Relaxed structures: In3Al2P4As

In In3Al2P4As, every In atom was replaced by Ga or Sb. Each began in the structure of In3Al2P4As, and the atoms and the lattice relaxed within its symmetry.

In3Al2P4As (R3m), relaxed in r2SCAN (VASP):
{"group": "R3m", "cell": {"a": 4.075, "c": 50.1}, "sites": [["Al", "3a", 0, 0, 0.2016], ["Al", "3a", 0, 0, 0.9985], ["As", "3a", 0, 0, 0.4494], ["In", "3a", 0, 0, 0.3971], ["In", "3a", 0, 0, 0.6002], ["In", "3a", 0, 0, 0.8033], ["P", "3a", 0, 0, 0.0456], ["P", "3a", 0, 0, 0.2486], ["P", "3a", 0, 0, 0.6514], ["P", "3a", 0, 0, 0.8544]]}

In3Al2P4As (R3m), relaxed in PBEsol (VASP):
{"group": "R3m", "cell": {"a": 4.066, "c": 49.922}, "sites": [["Al", "3a", 0, 0, 0.2015], ["Al", "3a", 0, 0, 0.9984], ["As", "3a", 0, 0, 0.4494], ["In", "3a", 0, 0, 0.3971], ["In", "3a", 0, 0, 0.6002], ["In", "3a", 0, 0, 0.8034], ["P", "3a", 0, 0, 0.0456], ["P", "3a", 0, 0, 0.2487], ["P", "3a", 0, 0, 0.6513], ["P", "3a", 0, 0, 0.8544]]}

In3Al2P4As (R3m), relaxed in SOGGA11 (VASP):
{"group": "R3m", "cell": {"a": 4.082, "c": 50.402}, "sites": [["Al", "3a", 0, 0, 0.2016], ["Al", "3a", 0, 0, 0.9981], ["As", "3a", 0, 0, 0.4491], ["In", "3a", 0, 0, 0.3968], ["In", "3a", 0, 0, 0.6004], ["In", "3a", 0, 0, 0.8041], ["P", "3a", 0, 0, 0.0446], ["P", "3a", 0, 0, 0.2482], ["P", "3a", 0, 0, 0.6517], ["P", "3a", 0, 0, 0.8553]]}

Ga3Al2P4As (R3m), relaxed in r2SCAN (VASP):
{"group": "R3m", "cell": {"a": 3.891, "c": 47.63}, "sites": [["Al", "3a", 0, 0, 0.0008], ["Al", "3a", 0, 0, 0.7994], ["As", "3a", 0, 0, 0.5501], ["Ga", "3a", 0, 0, 0.1985], ["Ga", "3a", 0, 0, 0.4], ["Ga", "3a", 0, 0, 0.6015], ["P", "3a", 0, 0, 0.1488], ["P", "3a", 0, 0, 0.3502], ["P", "3a", 0, 0, 0.7497], ["P", "3a", 0, 0, 0.9511]]}

Ga3Al2P4As (R3m), relaxed in PBEsol (VASP):
{"group": "R3m", "cell": {"a": 3.886, "c": 47.572}, "sites": [["Al", "3a", 0, 0, 0.2006], ["Al", "3a", 0, 0, 0.9992], ["As", "3a", 0, 0, 0.4499], ["Ga", "3a", 0, 0, 0.3985], ["Ga", "3a", 0, 0, 0.6], ["Ga", "3a", 0, 0, 0.8016], ["P", "3a", 0, 0, 0.049], ["P", "3a", 0, 0, 0.2504], ["P", "3a", 0, 0, 0.6497], ["P", "3a", 0, 0, 0.8511]]}

Ga3Al2P4As (R3m), relaxed in SOGGA11 (VASP):
{"group": "R3m", "cell": {"a": 3.894, "c": 47.622}, "sites": [["Al", "3a", 0, 0, 0.2006], ["Al", "3a", 0, 0, 0.999], ["As", "3a", 0, 0, 0.45], ["Ga", "3a", 0, 0, 0.3985], ["Ga", "3a", 0, 0, 0.5998], ["Ga", "3a", 0, 0, 0.8019], ["P", "3a", 0, 0, 0.0487], ["P", "3a", 0, 0, 0.2501], ["P", "3a", 0, 0, 0.6497], ["P", "3a", 0, 0, 0.8516]]}

Sb3Al2P4As (R3m), unstable to distortion according to a learned potential, relaxed in PBEsol (VASP) (doubtful: it relaxed to a cell whose proportions differ from the given one's by over 8%):
{"group": "R3m", "cell": {"a": 3.85, "c": 61.388}, "sites": [["Al", "3a", 0, 0, 0.2037], ["Al", "3a", 0, 0, 0.9986], ["As", "3a", 0, 0, 0.45], ["P", "3a", 0, 0, 0.0386], ["P", "3a", 0, 0, 0.2433], ["P", "3a", 0, 0, 0.6552], ["P", "3a", 0, 0, 0.8596], ["Sb", "3a", 0, 0, 0.3941], ["Sb", "3a", 0, 0, 0.599], ["Sb", "3a", 0, 0, 0.808]]}

Ga3Al2P4As (R3m), held on the lattice of In3Al2P4As, relaxed in r2SCAN (VASP):
{"group": "R3m", "cell": {"a": 4.075, "c": 50.094}, "sites": [["Al", "3a", 0, 0, 0.0008], ["Al", "3a", 0, 0, 0.7993], ["As", "3a", 0, 0, 0.5499], ["Ga", "3a", 0, 0, 0.1984], ["Ga", "3a", 0, 0, 0.3999], ["Ga", "3a", 0, 0, 0.6015], ["P", "3a", 0, 0, 0.1487], ["P", "3a", 0, 0, 0.3503], ["P", "3a", 0, 0, 0.7498], ["P", "3a", 0, 0, 0.9513]]}

Ga3Al2P4As (R3m), held on the lattice of In3Al2P4As, relaxed in PBEsol (VASP):
{"group": "R3m", "cell": {"a": 4.066, "c": 49.913}, "sites": [["Al", "3a", 0, 0, 0.0009], ["Al", "3a", 0, 0, 0.7993], ["As", "3a", 0, 0, 0.5499], ["Ga", "3a", 0, 0, 0.1984], ["Ga", "3a", 0, 0, 0.3999], ["Ga", "3a", 0, 0, 0.6015], ["P", "3a", 0, 0, 0.1488], ["P", "3a", 0, 0, 0.3504], ["P", "3a", 0, 0, 0.7497], ["P", "3a", 0, 0, 0.9512]]}

Ga3Al2P4As (R3m), held on the lattice of In3Al2P4As, relaxed in SOGGA11 (VASP):
{"group": "R3m", "cell": {"a": 4.083, "c": 50.385}, "sites": [["Al", "3a", 0, 0, 0.0008], ["Al", "3a", 0, 0, 0.799], ["As", "3a", 0, 0, 0.5501], ["Ga", "3a", 0, 0, 0.1983], ["Ga", "3a", 0, 0, 0.4], ["Ga", "3a", 0, 0, 0.6018], ["P", "3a", 0, 0, 0.1484], ["P", "3a", 0, 0, 0.3502], ["P", "3a", 0, 0, 0.7498], ["P", "3a", 0, 0, 0.9516]]}
